Relaxed structures: Al2Cu

In Al2Cu, every Al atom was replaced by Ag or In. Each began in the structure of Al2Cu, and the atoms and the lattice relaxed within its symmetry.

Al2Cu (I4/mcm), relaxed in AM05 (VASP):
{"group": "I4/mcm", "cell": {"a": 5.993, "c": 4.819}, "sites": [["Al", "8h", 0.1593, 0.3407, 0.5], ["Cu", "4a", 0, 0, 0.25]]}

Al2Cu (I4/mcm), relaxed in rMS-RPBEl (VASP):
{"group": "I4/mcm", "cell": {"a": 6.023, "c": 4.875}, "sites": [["Al", "8h", 0.1593, 0.3407, 0.5], ["Cu", "4a", 0, 0, 0.25]]}

Al2Cu (I4/mcm), relaxed in vdW-DF-C09 (SIESTA):
{"group": "I4/mcm", "cell": {"a": 6.038, "c": 4.86}, "sites": [["Al", "8h", 0.1586, 0.3414, 0.5], ["Cu", "4a", 0, 0, 0.25]]}

Ag2Cu (I4/mcm), relaxed in r2SCAN (our DFT code):
{"group": "I4/mcm", "cell": {"a": 6.24, "c": 4.865}, "sites": [["Ag", "8h", 0.158, 0.342, 0.5], ["Cu", "4a", 0, 0, 0.25]]}

Ag2Cu (I4/mcm), relaxed in PBEsol (our DFT code):
{"group": "I4/mcm", "cell": {"a": 6.184, "c": 4.81}, "sites": [["Ag", "8h", 0.1574, 0.3426, 0.5], ["Cu", "4a", 0, 0, 0.25]]}

Ag2Cu (I4/mcm), relaxed in AM05 (VASP):
{"group": "I4/mcm", "cell": {"a": 6.177, "c": 4.822}, "sites": [["Ag", "8h", 0.1576, 0.3424, 0.5], ["Cu", "4a", 0, 0, 0.25]]}

Ag2Cu (I4/mcm), relaxed in rMS-RPBEl (VASP):
{"group": "I4/mcm", "cell": {"a": 6.244, "c": 4.86}, "sites": [["Ag", "8h", 0.1581, 0.3419, 0.5], ["Cu", "4a", 0, 0, 0.25]]}

Ag2Cu (I4/mcm), relaxed in HSE06 (our DFT code):
{"group": "I4/mcm", "cell": {"a": 6.29, "c": 4.947}, "sites": [["Ag", "8h", 0.1582, 0.3418, 0.5], ["Cu", "4a", 0, 0, 0.25]]}

Ag2Cu (I4/mcm), relaxed in vdW-DF-C09 (SIESTA):
{"group": "I4/mcm", "cell": {"a": 6.208, "c": 4.801}, "sites": [["Ag", "8h", 0.1565, 0.3435, 0.5], ["Cu", "4a", 0, 0, 0.25]]}

In2Cu (I4/mcm), relaxed in AM05 (VASP):
{"group": "I4/mcm", "cell": {"a": 6.579, "c": 5.31}, "sites": [["Cu", "4a", 0, 0, 0.25], ["In", "8h", 0.1627, 0.3373, 0.5]]}

In2Cu (I4/mcm), relaxed in rMS-RPBEl (VASP):
{"group": "I4/mcm", "cell": {"a": 6.627, "c": 5.365}, "sites": [["Cu", "4a", 0, 0, 0.25], ["In", "8h", 0.1631, 0.3369, 0.5]]}

In2Cu (I4/mcm), relaxed in HSE06 (our DFT code):
{"group": "I4/mcm", "cell": {"a": 6.717, "c": 5.309}, "sites": [["Cu", "4a", 0, 0, 0.25], ["In", "8h", 0.1623, 0.3377, 0.5]]}

In2Cu (I4/mcm), relaxed in vdW-DF-C09 (SIESTA):
{"group": "I4/mcm", "cell": {"a": 6.639, "c": 5.313}, "sites": [["Cu", "4a", 0, 0, 0.25], ["In", "8h", 0.1616, 0.3384, 0.5]]}
